Relaxed structures from a DFT study of N on P's site in InP (F-43m)

They can include metastable forms and reference structures, such as a clean host or a free molecule. Learned potentials proposed many of the starting structures, and made any amorphous part.

A periodic cell (In27NP26), relaxed in r2SCAN+rVV10:
54
Lattice="-8.8286 0 8.8286 0 8.8286 8.8286 -8.8286 8.8286 0" pbc="T T T"
In -8.831 5.897 2.945
In -11.762 8.829 2.946
P -4.416 4.415 4.41
P -7.344 7.4 4.369
P -10.255 10.317 4.367
In -8.827 2.95 5.897
In -2.939 2.949 5.882
In -11.768 5.89 5.883
In -5.887 5.895 5.885
In -14.705 8.83 5.896
In -8.832 8.831 5.872
P -7.354 10.299 7.349
P -7.332 4.371 7.401
P -10.295 7.356 7.358
P -4.413 7.364 7.359
P -13.281 10.32 7.399
P -10.291 13.244 7.359
In -11.76 2.95 8.828
In -14.706 5.896 8.825
In -8.829 5.874 8.826
In -2.941 5.893 8.831
In -11.78 8.831 8.821
In -5.891 8.837 8.834
In -8.82 11.77 8.831
In -17.495 8.99 8.99
In -14.875 11.607 8.993
P -10.253 4.369 10.321
P -7.353 7.346 10.302
P -13.285 7.404 10.313
N -16.184 10.291 10.295
P -10.303 10.299 10.298
P -4.407 10.299 10.3
P -13.282 13.197 10.279
P -7.355 13.249 10.299
P -10.254 16.23 10.289
In -14.878 8.995 11.609
In -17.489 11.605 11.603
In -11.769 5.893 11.767
In -8.82 8.836 11.764
In -11.779 11.778 11.772
In -5.891 11.77 11.765
In -14.709 14.698 11.774
P -10.294 7.363 13.241
P -13.283 10.286 13.198
P -7.354 10.298 13.25
P -16.204 13.196 13.199
P -10.296 13.239 13.242
P -13.243 16.183 13.241
In -8.82 5.895 14.713
In -11.767 8.84 14.714
In -14.71 11.779 14.702
P -10.253 10.287 16.232
P -13.238 13.24 16.185
P -16.192 16.229 16.232

A periodic cell (In27NP26, charge +2), relaxed in r2SCAN+rVV10:
54
Lattice="-8.8286 0 8.8286 0 8.8286 8.8286 -8.8286 8.8286 0" pbc="T T T"
In -11.774 8.84 2.992
In -3.085 6.035 3.18
In -5.712 8.657 3.225
In -8.852 11.814 3.407
P -4.37 4.294 4.39
P -7.44 7.346 4.414
P -10.344 10.206 4.619
In -5.823 5.887 5.798
In -5.892 0.028 5.898
In -11.767 5.897 5.898
In -8.817 8.761 6.058
In -11.815 11.754 6.065
In -5.814 11.763 6.066
In -8.796 14.769 6.061
P -7.368 4.437 7.123
P -4.412 7.348 7.303
P -7.334 10.273 7.442
P -10.31 13.261 7.439
P -10.317 7.269 7.479
P -13.379 10.31 7.502
In -8.86 0.326 8.839
In -6.222 2.969 8.84
In -8.736 5.764 8.796
In -5.922 14.711 8.843
In -2.985 5.925 8.861
In -5.851 8.781 8.857
In -11.777 8.856 8.85
In -8.837 11.76 8.864
N -8.131 2.24 9.808
P -9.391 3.479 9.911
P -13.385 13.222 10.248
P -13.252 7.349 10.319
P -7.35 7.293 10.293
P -10.318 10.297 10.321
P -4.363 10.283 10.286
P -7.37 13.249 10.307
P -10.289 16.326 10.253
In -8.791 8.827 11.705
In -5.892 11.735 11.693
In -11.826 11.827 11.68
In -8.888 14.761 11.671
In -14.705 14.725 11.819
P -10.372 13.309 13.137
P -10.189 7.312 13.235
P -7.336 10.277 13.184
P -13.238 10.378 13.258
P -13.246 16.196 13.287
P -16.075 13.289 13.449
In -8.863 11.808 14.505
In -11.769 8.773 14.642
P -10.319 10.312 15.951
P -13.147 13.267 16.303
P -16.181 16.333 16.325
In -11.664 11.669 17.613

A periodic cell (In27NP26, charge -2), relaxed in r2SCAN+rVV10:
54
Lattice="-8.8286 0 8.8286 0 8.8286 8.8286 -8.8286 8.8286 0" pbc="T T T"
In -5.88 2.954 2.939
In -8.84 5.916 2.946
In -11.749 8.819 2.952
P -4.399 4.419 4.414
P -7.325 7.394 4.369
P -10.265 10.321 4.367
In -8.843 8.82 5.846
In -8.816 2.952 5.929
In -5.904 5.891 5.872
In -14.695 8.819 5.896
In -11.758 11.744 5.876
P -4.403 7.354 7.348
P -7.357 10.297 7.331
P -10.298 13.251 7.342
P -7.287 4.36 7.405
P -10.277 7.328 7.359
P -13.264 10.318 7.37
In -11.713 2.947 8.829
In -8.815 5.828 8.826
In -14.695 5.909 8.799
In -11.786 8.817 8.795
In -5.882 8.834 8.817
In -8.829 11.779 8.815
In -11.756 14.718 8.85
In -17.441 8.987 9.029
In -14.868 11.535 8.997
P -13.29 13.193 10.233
P -7.352 7.344 10.293
P -13.261 7.384 10.308
N -16.163 10.277 10.285
P -10.311 10.298 10.286
P -4.399 10.299 10.295
P -7.353 13.257 10.29
P -10.263 16.229 10.269
P -10.229 4.351 10.352
In -14.899 8.988 11.553
In -17.458 11.521 11.582
In -11.762 5.882 11.734
In -8.83 8.833 11.763
In -11.813 11.783 11.757
In -14.715 14.658 11.757
P -10.294 7.349 13.241
P -13.281 10.251 13.185
P -7.352 10.298 13.246
P -16.236 13.185 13.174
P -10.291 13.217 13.236
P -13.252 16.16 13.223
In -11.762 8.855 14.707
In -14.714 11.778 14.653
In -17.614 14.712 14.709
In -11.77 14.704 14.706
P -10.24 10.249 16.23
P -13.234 13.208 16.178
P -16.201 16.223 16.208

A periodic cell (In27NP26, charge -1, atomic moments summing to 0.6 μB), relaxed in r2SCAN+rVV10:
54
Lattice="-8.8286 0 8.8286 0 8.8286 8.8286 -8.8286 8.8286 0" pbc="T T T"
In -5.89 2.952 2.942
In -8.841 5.912 2.95
In -11.76 8.835 2.955
P -4.412 4.42 4.416
P -7.342 7.401 4.379
P -10.266 10.328 4.379
In -8.827 2.959 5.925
In -11.769 5.893 5.884
In -5.898 5.896 5.885
In -14.705 8.836 5.903
In -8.841 8.834 5.87
In -11.771 11.764 5.89
P -7.356 10.306 7.347
P -7.312 4.373 7.412
P -10.292 7.352 7.367
P -4.413 7.366 7.358
P -13.282 10.329 7.396
P -10.299 13.251 7.357
In -11.742 2.96 8.833
In -14.708 5.913 8.817
In -8.829 5.857 8.832
In -11.789 8.835 8.817
In -5.892 8.838 8.833
In -8.828 11.778 8.829
In -11.767 14.727 8.843
In -17.473 8.997 9.02
In -14.881 11.575 9.01
P -10.253 4.374 10.346
P -13.284 7.408 10.317
P -7.36 7.351 10.304
N -16.19 10.294 10.306
P -10.312 10.308 10.302
P -4.407 10.306 10.3
P -13.291 13.206 10.262
P -7.358 13.259 10.3
P -10.266 16.235 10.286
In -14.903 9.001 11.591
In -17.484 11.577 11.604
In -11.778 5.903 11.757
In -8.828 8.844 11.771
In -11.805 11.79 11.771
In -14.716 14.69 11.774
P -10.301 7.367 13.245
P -13.292 10.278 13.198
P -16.227 13.206 13.197
P -10.298 13.234 13.246
P -13.251 16.182 13.239
P -7.359 10.309 13.257
In -11.772 8.857 14.715
In -14.717 11.793 14.685
In -17.642 14.729 14.719
P -10.254 10.274 16.239
P -13.24 13.239 16.187
P -16.204 16.237 16.225

A periodic cell (In27NP26, charge +1, atomic moments summing to 0.5 μB), relaxed in r2SCAN+rVV10:
54
Lattice="-8.8286 0 8.8286 0 8.8286 8.8286 -8.8286 8.8286 0" pbc="T T T"
In -5.893 5.89 0.018
In -8.856 5.942 2.919
In -11.76 8.827 2.997
In -3.211 6.154 3.134
In -8.799 11.756 3.431
P -4.376 4.338 4.377
P -7.393 7.399 4.401
P -10.337 10.193 4.636
In -5.837 5.933 5.784
In -2.992 8.774 5.793
In -5.879 0.012 5.89
In -11.74 5.867 5.928
In -11.813 11.782 6.031
In -8.821 14.769 6.027
In -8.801 8.719 6.058
In -5.769 11.74 6.054
P -7.317 4.425 7.145
P -4.412 7.344 7.334
P -7.335 10.277 7.439
P -10.306 13.26 7.433
P -10.292 7.242 7.51
P -13.341 10.306 7.464
In -8.7 5.731 8.82
In -8.82 0.275 8.853
In -6.165 2.924 8.854
In -2.972 5.917 8.875
In -11.774 8.839 8.851
In -5.857 8.789 8.868
In -8.827 11.765 8.87
N -8.102 2.205 9.748
P -9.35 3.438 9.928
P -7.342 7.291 10.317
P -13.359 7.471 10.305
P -10.319 10.304 10.322
P -4.361 10.278 10.31
P -13.353 13.202 10.268
P -7.368 13.263 10.312
P -10.268 16.297 10.277
In -8.809 8.826 11.718
In -14.941 9.056 11.704
In -5.895 11.75 11.707
In -11.829 11.799 11.749
In -14.692 14.706 11.824
P -10.232 7.311 13.216
P -13.284 10.325 13.229
P -7.332 10.27 13.193
P -10.338 13.278 13.178
P -13.219 16.168 13.3
P -16.063 13.28 13.464
In -8.844 11.78 14.573
P -10.32 10.251 15.967
P -13.129 13.241 16.328
P -16.179 16.299 16.293
In -11.635 11.639 17.633

A periodic cell (In64NP63), relaxed in r2SCAN+rVV10:
128
Lattice="-11.7714 0 11.7714 0 11.7714 11.7714 -11.7714 11.7714 0" pbc="T T T"
In -5.885 5.886 0.004
In -11.777 8.837 2.946
In -14.705 11.768 2.947
P -4.413 4.41 4.411
P -7.361 7.359 4.411
P -10.296 10.357 4.355
P -13.185 13.249 4.355
In -5.885 0.002 5.887
In -11.769 5.886 5.887
In -5.886 5.887 5.886
In -14.715 8.828 5.885
In -2.943 8.829 5.886
In -8.835 8.859 5.856
In -11.777 11.768 5.874
In -14.686 14.71 5.856
P -10.301 13.241 7.347
P -7.361 4.41 7.36
P -10.289 7.356 7.357
P -4.414 7.357 7.357
P -13.242 10.299 7.355
P -7.362 10.303 7.355
P -16.186 13.252 7.357
P -13.24 16.18 7.354
In -11.775 2.946 8.841
In -14.714 5.883 8.83
In -2.944 5.887 8.828
In -17.658 8.828 8.829
In -11.77 8.826 8.827
In -5.886 8.829 8.828
In -20.595 11.768 8.84
In -14.717 11.774 8.826
In -8.834 11.775 8.826
In -11.769 14.71 8.826
In -5.886 14.71 8.828
In -8.832 17.657 8.827
In -8.832 5.857 8.858
In -2.914 11.775 8.858
In -17.687 14.71 8.857
P -13.241 7.352 10.302
P -7.362 7.354 10.305
P -16.188 10.299 10.301
P -10.3 10.298 10.3
P -4.413 10.303 10.305
P -13.243 13.241 10.3
P -7.359 13.24 10.301
P -16.188 16.18 10.303
P -10.302 16.183 10.3
P -13.24 19.13 10.304
P -10.291 4.354 10.359
P -19.187 13.249 10.359
In -14.704 2.946 11.77
In -11.775 5.872 11.768
In -20.596 8.837 11.768
In -14.716 8.826 11.774
In -8.834 8.826 11.776
In -17.668 11.768 11.767
In -11.772 11.771 11.771
In -5.885 11.775 11.776
In -14.716 14.71 11.775
In -8.83 14.714 11.771
In -17.687 17.627 11.775
In -11.769 17.659 11.775
In -14.686 20.629 11.776
In -23.372 11.941 11.942
In -20.772 14.541 11.943
P -10.3 7.344 13.243
P -13.243 10.298 13.244
P -7.358 10.297 13.243
P -19.188 10.358 13.248
N -22.071 13.237 13.243
P -16.195 13.241 13.243
P -10.3 13.24 13.243
P -4.406 13.241 13.244
P -19.187 16.125 13.235
P -13.242 16.183 13.242
P -7.358 16.183 13.244
P -16.186 19.126 13.232
P -10.3 19.136 13.243
P -13.185 22.128 13.238
P -13.185 4.353 13.252
P -16.186 7.356 13.254
In -20.772 11.942 14.543
In -23.371 14.541 14.542
In -14.685 5.857 14.711
In -11.767 8.826 14.71
In -5.885 8.825 14.712
In -17.687 8.859 14.709
In -14.716 11.776 14.71
In -8.829 11.77 14.715
In -17.668 14.717 14.717
In -11.772 14.714 14.714
In -5.885 14.71 14.711
In -20.597 17.643 14.717
In -14.716 17.657 14.711
In -8.833 17.659 14.711
P -19.187 13.235 16.127
P -22.08 16.125 16.128
P -13.239 7.354 16.182
P -16.188 10.303 16.182
P -10.301 10.298 16.186
P -13.242 13.24 16.186
P -7.358 13.241 16.186
P -16.187 16.181 16.184
P -10.299 16.184 16.186
P -19.131 19.123 16.184
P -13.242 19.127 16.185
P -16.184 22.07 16.184
In -17.687 11.775 17.628
In -20.598 14.717 17.646
In -23.54 17.628 17.628
In -8.832 8.826 17.658
In -11.767 11.776 17.66
In -14.715 14.711 17.658
In -8.833 14.71 17.66
In -17.659 17.654 17.656
P -13.239 10.303 19.131
P -16.186 13.23 19.129
P -10.3 13.241 19.14
P -19.131 16.181 19.127
P -13.241 16.182 19.131
P -22.083 19.127 19.129
P -16.186 19.125 19.129
P -19.13 22.07 19.131
In -23.538 20.63 20.63
P -13.185 13.235 22.131
P -16.185 16.181 22.074
P -19.13 19.127 22.073
P -22.076 22.128 22.131

A periodic cell (In64NP63, charge -1, atomic moments summing to 0.6 μB), relaxed in r2SCAN+rVV10:
128
Lattice="-11.7714 0 11.7714 0 11.7714 11.7714 -11.7714 11.7714 0" pbc="T T T"
In -5.88 2.941 2.943
In -8.834 5.894 2.94
In -11.779 8.847 2.948
In -14.697 11.767 2.951
P -4.41 4.412 4.416
P -7.361 7.362 4.412
P -10.292 10.351 4.363
P -13.193 13.253 4.364
In -8.831 2.941 5.895
In -11.77 5.888 5.894
In -5.888 5.888 5.885
In -14.715 8.827 5.885
In -8.844 8.859 5.856
In -17.653 11.772 5.893
In -11.78 11.767 5.867
In -14.686 14.699 5.857
P -10.303 13.243 7.344
P -7.358 4.412 7.364
P -10.288 7.355 7.36
P -4.416 7.361 7.357
P -13.241 10.297 7.358
P -7.363 10.303 7.353
P -16.187 13.254 7.357
P -13.245 16.184 7.352
In -14.712 5.881 8.832
In -2.944 5.888 8.829
In -17.659 8.827 8.83
In -11.772 8.82 8.828
In -5.889 8.834 8.831
In -20.594 11.767 8.849
In -14.722 11.772 8.822
In -8.837 11.777 8.822
In -11.772 14.712 8.82
In -5.884 14.713 8.827
In -11.772 2.946 8.858
In -8.841 5.854 8.86
In -17.687 14.699 8.858
P -13.238 7.347 10.307
P -7.36 7.352 10.304
P -16.186 10.297 10.303
P -10.301 10.297 10.3
P -4.411 10.302 10.306
P -13.246 13.242 10.298
P -7.359 13.24 10.301
P -16.193 16.184 10.3
P -10.304 16.185 10.299
P -13.242 19.134 10.303
P -10.279 4.355 10.36
P -19.18 13.253 10.352
In -14.689 2.946 11.773
In -17.652 5.888 11.775
In -11.773 5.856 11.772
In -20.597 8.848 11.765
In -14.716 8.821 11.773
In -8.834 8.822 11.776
In -17.677 11.767 11.764
In -11.775 11.771 11.77
In -5.881 11.776 11.778
In -14.724 14.713 11.772
In -8.829 14.717 11.77
In -17.688 17.626 11.785
In -11.77 17.666 11.774
In -14.684 20.63 11.786
In -23.357 11.943 11.961
In -20.779 14.516 11.955
P -10.301 7.343 13.244
P -13.244 10.297 13.244
P -7.358 10.297 13.244
N -22.072 13.228 13.247
P -16.2 13.243 13.241
P -10.301 13.242 13.244
P -4.403 13.242 13.246
P -19.187 16.128 13.224
P -13.245 16.185 13.241
P -7.358 16.185 13.246
P -16.189 19.128 13.23
P -10.302 19.141 13.243
P -13.193 22.123 13.234
P -13.186 4.355 13.266
P -16.185 7.356 13.257
P -19.182 10.351 13.253
In -20.786 11.943 14.53
In -23.362 14.516 14.536
In -14.686 5.855 14.703
In -11.769 8.822 14.711
In -17.69 8.86 14.701
In -14.722 11.777 14.708
In -8.828 11.771 14.717
In -17.684 14.718 14.715
In -11.774 14.717 14.716
In -20.6 17.63 14.716
In -14.723 17.66 14.711
In -17.656 20.592 14.714
P -19.186 13.226 16.13
P -22.093 16.128 16.129
P -13.242 7.353 16.185
P -16.191 10.304 16.181
P -10.301 10.297 16.188
P -13.244 13.24 16.186
P -7.356 13.242 16.189
P -16.19 16.178 16.183
P -10.299 16.185 16.188
P -19.134 19.12 16.182
P -13.242 19.124 16.185
P -16.187 22.068 16.185
In -17.689 11.784 17.627
In -20.602 14.719 17.631
In -23.532 17.627 17.628
In -14.714 8.834 17.656
In -11.766 11.777 17.665
In -14.717 14.713 17.662
In -17.66 17.653 17.655
In -20.601 20.593 17.66
P -13.24 10.303 19.134
P -16.187 13.231 19.13
P -10.299 13.243 19.143
P -19.134 16.178 19.125
P -13.239 16.177 19.135
P -22.086 19.129 19.127
P -16.186 19.122 19.13
P -19.132 22.069 19.13
In -14.685 11.784 20.632
In -20.605 17.66 20.593
In -23.53 20.631 20.632
P -13.187 13.223 22.13
P -16.182 16.178 22.077
P -19.131 19.125 22.073
P -22.084 22.124 22.124

A periodic cell (In27NP26), relaxed in HSE06:
54
Lattice="-8.8286 0 8.8286 0 8.8286 8.8286 -8.8286 8.8286 0" pbc="T T T"
In -8.83 5.894 2.944
In -11.765 8.829 2.945
P -4.415 4.414 4.41
P -7.35 7.4 4.371
P -10.256 10.306 4.371
In -2.941 2.948 5.883
In -8.828 2.951 5.893
In -11.769 5.888 5.885
In -5.886 5.893 5.886
In -14.708 8.829 5.891
In -8.832 8.83 5.879
P -7.344 4.371 7.4
P -10.298 7.354 7.357
P -4.415 7.363 7.36
P -13.28 10.306 7.398
P -7.354 10.299 7.353
P -10.294 13.242 7.36
In -11.762 2.95 8.826
In -14.709 5.895 8.825
In -8.829 5.88 8.824
In -2.943 5.891 8.829
In -11.774 8.831 8.823
In -5.89 8.837 8.834
In -8.822 11.771 8.83
In -17.489 8.994 8.993
In -14.875 11.607 8.99
P -10.254 4.371 10.31
P -13.281 7.399 10.303
P -7.354 7.351 10.299
N -16.182 10.298 10.301
P -10.299 10.3 10.3
P -4.408 10.3 10.3
P -13.283 13.197 10.29
P -7.354 13.245 10.299
P -10.254 16.228 10.293
In -14.875 8.992 11.605
In -17.493 11.609 11.607
In -11.767 5.893 11.769
In -8.819 8.838 11.765
In -11.775 11.778 11.772
In -5.888 11.771 11.767
In -14.709 14.709 11.773
P -10.292 7.364 13.239
P -13.284 10.293 13.198
P -7.354 10.3 13.248
P -16.191 13.198 13.199
P -10.297 13.241 13.243
P -13.238 16.182 13.244
In -8.824 5.891 14.711
In -11.769 8.837 14.713
In -14.709 11.779 14.707
P -10.253 10.291 16.23
P -13.24 13.242 16.186
P -16.188 16.228 16.228

A periodic cell (In27NP26, charge -1, net moment 1 μB), relaxed in HSE06:
54
Lattice="-8.8286 0 8.8286 0 8.8286 8.8286 -8.8286 8.8286 0" pbc="T T T"
In -5.888 2.957 2.945
In -8.838 5.907 2.951
In -11.759 8.834 2.952
P -4.414 4.425 4.419
P -7.346 7.399 4.378
P -10.267 10.319 4.381
In -8.827 2.957 5.912
In -11.772 5.893 5.887
In -5.902 5.896 5.887
In -14.707 8.834 5.903
In -8.839 8.833 5.871
In -11.771 11.767 5.887
P -7.329 4.374 7.407
P -10.295 7.354 7.365
P -4.413 7.363 7.358
P -13.277 10.321 7.393
P -7.362 10.305 7.353
P -10.302 13.255 7.357
In -11.75 2.957 8.833
In -14.709 5.91 8.82
In -8.829 5.867 8.832
In -11.788 8.834 8.82
In -5.888 8.841 8.829
In -8.831 11.785 8.828
In -11.771 14.725 8.846
In -17.474 9.003 9.019
In -14.884 11.577 9.008
P -10.255 4.374 10.331
P -13.281 7.401 10.314
P -7.357 7.36 10.302
N -16.187 10.291 10.306
P -10.305 10.305 10.298
P -4.412 10.305 10.306
P -13.289 13.205 10.276
P -7.357 13.256 10.3
P -10.263 16.23 10.29
In -14.898 9.003 11.591
In -17.484 11.577 11.603
In -11.774 5.898 11.759
In -8.829 8.841 11.772
In -11.794 11.787 11.77
In -14.716 14.698 11.773
P -10.303 7.367 13.247
P -13.286 10.289 13.201
P -16.213 13.205 13.199
P -10.301 13.238 13.247
P -13.248 16.184 13.242
P -7.355 10.305 13.25
In -11.774 8.857 14.717
In -14.718 11.787 14.693
In -17.643 14.726 14.715
P -10.256 10.287 16.233
P -13.243 13.239 16.188
P -16.201 16.231 16.225

A periodic cell (In27NP26, charge +2), relaxed in HSE06:
54
Lattice="-8.8286 0 8.8286 0 8.8286 8.8286 -8.8286 8.8286 0" pbc="T T T"
In -11.774 8.837 2.988
In -3.15 6.097 3.214
In -5.733 8.684 3.213
In -8.993 11.937 3.511
P -4.386 4.316 4.406
P -7.459 7.381 4.41
P -10.388 10.219 4.653
In -5.845 5.932 5.795
In -5.878 0.002 5.881
In -11.753 5.882 5.907
In -8.829 8.778 6.073
In -11.843 11.77 6.093
In -5.826 11.773 6.078
In -8.813 14.785 6.08
P -7.346 4.438 7.1
P -4.421 7.364 7.315
P -10.295 7.241 7.493
P -13.36 10.278 7.488
P -7.344 10.286 7.455
P -10.325 13.274 7.456
In -8.843 0.284 8.784
In -11.613 2.816 8.798
In -6.179 2.948 8.782
In -8.704 5.715 8.809
In -11.75 8.844 8.85
In -5.908 14.687 8.843
In -2.996 5.94 8.878
In -5.858 8.796 8.87
In -8.843 11.776 8.876
N -8.058 2.164 9.603
P -9.267 3.358 9.896
P -13.393 13.214 10.238
P -10.28 16.335 10.248
P -7.354 7.289 10.296
P -13.275 7.375 10.307
P -10.32 10.303 10.327
P -4.353 10.292 10.294
P -7.369 13.255 10.319
In -8.798 8.824 11.707
In -5.887 11.74 11.702
In -11.828 11.839 11.682
In -8.891 14.769 11.679
In -14.713 14.714 11.812
P -10.355 13.297 13.144
P -10.204 7.325 13.243
P -7.323 10.262 13.181
P -13.261 10.402 13.25
P -13.231 16.17 13.279
P -16.091 13.314 13.474
In -8.847 11.791 14.51
In -11.807 8.791 14.632
P -10.321 10.29 15.929
P -13.121 13.245 16.318
P -16.159 16.306 16.313

A periodic cell (In27NP26, charge -2), relaxed in HSE06:
54
Lattice="-8.8286 0 8.8286 0 8.8286 8.8286 -8.8286 8.8286 0" pbc="T T T"
In -5.877 2.954 2.939
In -8.836 5.91 2.943
In -11.747 8.821 2.947
P -4.4 4.419 4.412
P -7.331 7.386 4.373
P -10.267 10.314 4.373
In -8.838 8.821 5.849
In -8.816 2.948 5.918
In -5.903 5.889 5.874
In -14.695 8.82 5.896
In -11.761 11.742 5.876
P -4.402 7.354 7.346
P -7.357 10.294 7.34
P -10.3 13.25 7.341
P -7.301 4.361 7.398
P -10.281 7.333 7.355
P -13.263 10.313 7.371
In -11.724 2.944 8.826
In -8.817 5.835 8.822
In -14.698 5.906 8.804
In -11.786 8.82 8.8
In -5.879 8.83 8.816
In -8.829 11.781 8.811
In -11.76 14.716 8.849
In -17.44 8.989 9.03
In -14.873 11.535 9.002
P -13.284 13.194 10.248
P -10.24 4.358 10.336
P -7.352 7.347 10.29
P -13.261 7.382 10.304
N -16.168 10.276 10.289
P -10.3 10.295 10.284
P -4.404 10.296 10.296
P -7.352 13.248 10.29
P -10.265 16.22 10.274
In -14.902 8.992 11.555
In -17.461 11.527 11.583
In -11.763 5.884 11.736
In -8.827 8.83 11.764
In -11.803 11.777 11.755
In -14.713 14.667 11.757
P -10.295 7.351 13.239
P -13.276 10.262 13.19
P -7.347 10.297 13.241
P -16.221 13.19 13.182
P -10.292 13.219 13.234
P -13.246 16.163 13.225
In -11.762 8.855 14.706
In -14.714 11.774 14.664
In -17.619 14.712 14.707
In -11.767 14.703 14.704
P -10.245 10.26 16.224
P -13.234 13.215 16.177
P -16.195 16.216 16.205

A periodic cell (In27NP26, charge +1, net moment 1 μB), relaxed in HSE06:
54
Lattice="-8.8286 0 8.8286 0 8.8286 8.8286 -8.8286 8.8286 0" pbc="T T T"
In -5.897 5.89 0.02
In -8.853 5.947 2.921
In -11.758 8.82 2.993
In -3.225 6.169 3.161
In -8.809 11.762 3.415
P -4.38 4.341 4.388
P -7.383 7.398 4.404
P -10.337 10.196 4.626
In -5.845 5.928 5.798
In -2.988 8.783 5.805
In -11.741 5.868 5.927
In -14.709 8.839 5.893
In -8.801 8.725 6.048
In -5.777 11.741 6.046
In -11.811 11.775 6.032
In -8.816 14.764 6.029
P -7.32 4.418 7.152
P -4.41 7.344 7.336
P -7.334 10.275 7.436
P -10.309 13.261 7.435
P -10.293 7.252 7.502
P -13.342 10.305 7.467
In -8.702 5.736 8.812
In -8.817 0.278 8.852
In -6.166 2.924 8.852
In -2.972 5.918 8.879
In -11.775 8.841 8.854
In -5.856 8.791 8.869
In -8.826 11.767 8.868
N -8.099 2.205 9.73
P -9.345 3.436 9.91
P -7.342 7.289 10.316
P -13.351 7.46 10.306
P -10.321 10.309 10.322
P -4.357 10.28 10.312
P -13.352 13.198 10.264
P -7.371 13.265 10.316
P -10.262 16.297 10.273
In -8.811 8.826 11.715
In -14.911 9.026 11.723
In -11.834 11.796 11.749
In -5.893 11.751 11.708
In -14.688 14.703 11.82
P -10.232 7.318 13.227
P -13.283 10.319 13.234
P -7.333 10.27 13.193
P -10.339 13.278 13.173
P -13.221 16.168 13.299
P -16.069 13.277 13.452
In -8.847 11.781 14.573
P -10.314 10.254 15.977
P -13.139 13.241 16.322
P -16.181 16.299 16.294
In -11.638 11.641 17.627

A periodic cell (In27NP26), relaxed in DD-RSH-CAM:
54
Lattice="-8.8286 0 8.8286 0 8.8286 8.8286 -8.8286 8.8286 0" pbc="T T T"
In -8.83 5.895 2.944
In -11.763 8.829 2.945
P -4.415 4.414 4.41
P -7.347 7.402 4.369
P -10.254 10.31 4.369
In -2.941 2.947 5.883
In -8.828 2.951 5.895
In -11.768 5.888 5.885
In -5.886 5.892 5.886
In -14.707 8.829 5.893
In -8.832 8.829 5.877
P -7.34 4.37 7.402
P -10.298 7.355 7.357
P -4.415 7.363 7.361
P -13.282 10.31 7.401
P -7.354 10.299 7.351
P -10.294 13.242 7.36
In -11.76 2.95 8.826
In -14.709 5.896 8.825
In -8.83 5.878 8.824
In -2.943 5.891 8.83
In -11.775 8.83 8.823
In -5.891 8.837 8.834
In -8.822 11.771 8.83
In -17.485 8.998 8.997
In -14.88 11.602 8.995
P -10.252 4.369 10.313
P -7.354 7.349 10.3
P -13.283 7.401 10.307
N -16.182 10.297 10.301
P -10.3 10.3 10.3
P -4.407 10.3 10.3
P -13.285 13.195 10.286
P -7.354 13.246 10.299
P -10.252 16.23 10.29
In -14.88 8.996 11.601
In -17.488 11.603 11.602
In -11.767 5.893 11.768
In -8.819 8.838 11.764
In -11.777 11.778 11.772
In -5.889 11.77 11.767
In -14.709 14.706 11.773
P -10.292 7.364 13.239
P -13.285 10.29 13.196
P -7.354 10.3 13.25
P -16.195 13.197 13.197
P -10.296 13.241 13.242
P -13.239 16.183 13.243
In -8.823 5.891 14.711
In -11.769 8.837 14.713
In -14.709 11.779 14.705
P -10.251 10.288 16.232
P -13.24 13.242 16.187
P -16.191 16.23 16.23

A periodic cell (In27NP26, charge -1, net moment 1 μB), relaxed in DD-RSH-CAM:
54
Lattice="-8.8286 0 8.8286 0 8.8286 8.8286 -8.8286 8.8286 0" pbc="T T T"
In -5.888 2.957 2.945
In -8.839 5.909 2.951
In -11.757 8.834 2.952
P -4.414 4.425 4.419
P -7.343 7.401 4.377
P -10.265 10.323 4.378
In -8.827 2.957 5.915
In -11.772 5.892 5.887
In -5.902 5.896 5.887
In -14.707 8.834 5.905
In -8.839 8.833 5.869
In -11.771 11.766 5.887
P -7.324 4.372 7.41
P -10.294 7.354 7.365
P -4.413 7.363 7.358
P -13.28 10.325 7.396
P -7.361 10.306 7.352
P -10.302 13.255 7.357
In -11.748 2.957 8.833
In -14.709 5.912 8.82
In -8.829 5.864 8.832
In -11.79 8.834 8.82
In -5.889 8.841 8.83
In -8.831 11.784 8.828
In -11.771 14.725 8.847
In -17.469 9.007 9.023
In -14.889 11.572 9.013
P -10.253 4.372 10.336
P -13.283 7.403 10.317
P -7.357 7.359 10.302
N -16.187 10.291 10.306
P -10.307 10.306 10.298
P -4.411 10.306 10.305
P -13.292 13.203 10.271
P -7.357 13.258 10.3
P -10.261 16.232 10.287
In -14.902 9.007 11.587
In -17.479 11.572 11.598
In -11.774 5.898 11.758
In -8.829 8.842 11.772
In -11.797 11.787 11.77
In -14.716 14.695 11.773
P -10.303 7.367 13.247
P -13.288 10.285 13.199
P -16.218 13.203 13.197
P -10.3 13.238 13.247
P -13.249 16.184 13.241
P -7.355 10.306 13.252
In -11.774 8.857 14.717
In -14.718 11.787 14.69
In -17.643 14.727 14.716
P -10.254 10.283 16.235
P -13.243 13.238 16.188
P -16.205 16.234 16.227

A periodic cell (In27NP26, charge +2), relaxed in DD-RSH-CAM:
54
Lattice="-8.8286 0 8.8286 0 8.8286 8.8286 -8.8286 8.8286 0" pbc="T T T"
In -11.775 8.839 2.993
In -3.133 6.079 3.184
In -5.752 8.706 3.195
In -9.027 11.965 3.523
P -4.378 4.318 4.402
P -7.457 7.386 4.408
P -10.398 10.223 4.665
In -5.839 5.934 5.793
In -11.751 5.881 5.909
In -14.703 8.824 5.879
In -8.828 8.781 6.074
In -11.854 11.77 6.105
In -5.826 11.771 6.078
In -8.81 14.793 6.088
P -7.343 4.436 7.096
P -4.421 7.367 7.316
P -10.291 7.239 7.496
P -13.367 10.272 7.495
P -7.345 10.289 7.459
P -10.325 13.277 7.456
In -8.837 0.288 8.789
In -11.605 2.813 8.8
In -6.185 2.94 8.786
In -8.704 5.706 8.811
In -5.903 14.686 8.844
In -2.995 5.941 8.879
In -11.748 8.841 8.85
In -5.86 8.799 8.873
In -8.844 11.779 8.877
N -8.05 2.155 9.601
P -9.242 3.33 9.891
P -13.398 13.215 10.237
P -7.358 7.287 10.294
P -13.279 7.38 10.308
P -10.32 10.302 10.327
P -4.352 10.297 10.295
P -7.366 13.256 10.32
P -10.281 16.34 10.251
In -8.799 8.824 11.708
In -5.887 11.742 11.706
In -11.831 11.839 11.678
In -8.889 14.773 11.677
In -14.72 14.711 11.813
P -10.357 13.301 13.138
P -10.204 7.316 13.237
P -7.321 10.259 13.182
P -13.262 10.402 13.247
P -13.229 16.164 13.275
P -16.095 13.316 13.483
In -8.849 11.793 14.502
In -11.805 8.786 14.627
P -10.318 10.287 15.924
P -13.117 13.243 16.321
P -16.154 16.311 16.32
